Crystal record: AgAlFBr3 (P1)

AgAlFBr3 was built from CuGaClBr3 (P1) by replacing Cu by Ag, then replacing Ga by Al, then replacing Cl by F.

We optimised the atoms and lattice with plane-wave r2SCAN in VASP. We then ran the hybrid DD-r2SCANH (VASP) on the result. For comparison we relaxed it with PBEsol (GPAW).

Computing times, on virtual CPUs of a shared AMD EPYC server
Method | k-points | One run
r2SCAN (VASP) | 5×5×5 | not given
PBEsol (GPAW) | 5×5×5 | 3.9 min on 2 CPUs
SCAN+rVV10 (VASP) | 5×5×5 | not given
MS2 (VASP) | 5×5×5 | not given
DD-r2SCANH (VASP) | 3×3×3 | not given
One run is the wall time to compute the 6-atom cell from scratch, at fixed geometry with those k-points, plus any analysis of its bands, orbitals and charges, which differs between methods. One run of DD-r2SCANH (VASP) leaves out the run for its permittivity.

The DD-r2SCANH k-mesh misses a band edge, which was reached by a step of 0.10 eV along the r2SCAN bands. The formation energy's elemental references include the Br2 molecule. DD-r2SCANH is a dielectric-dependent global hybrid on r2SCAN, whose share of exact exchange is 1/ε∞. By the cell's electronic permittivity in PBEsol, 1/ε∞ is 32.4%.

The crystal is triclinic (P1). Its primitive cell in extended XYZ format, in Å:
6
Lattice="-5.1509 -0.4879 0.09 0.4906 6.4843 -0.0018 2.307 -3.0376 -5.2609" pbc="T T T"
F -3.745 -1.024 -1.46
Ag -2.409 2.941 -4.712
Al -2.686 -0.295 -2.533
Br -1.268 -1.918 -3.402
Br -1.487 1.345 -1.446
Br 1.318 1.223 -4.369

At 0 K, the machine-learned potential PET-MAD-S 1.6 finds no imaginary vibration in a supercell of 48 atoms.

Band gap (eV): r2SCAN gives 3.40, DD-r2SCANH gives 5.87, PBEsol gives 2.94
Formation energy (eV/atom): r2SCAN gives −1.574, PBEsol gives −1.371
Volume per atom (Å³): r2SCAN gives 28.83, PBEsol gives 29.52
Harmonic-mean electron mass (m_e): r2SCAN gives 0.417, PBEsol gives 0.412
Harmonic-mean hole mass (m_e): PBEsol gives 2.06

In r2SCAN the gap is indirect; the valence edge is mainly Ag d and Br p; the conduction edge is mainly Ag s and Br s. Local-orbital PBEsol in the program SIESTA has no result, as it relaxes the crystal to another structure. The hybrid HSE06 in the program VASP has no result, as it relaxes the crystal to another structure.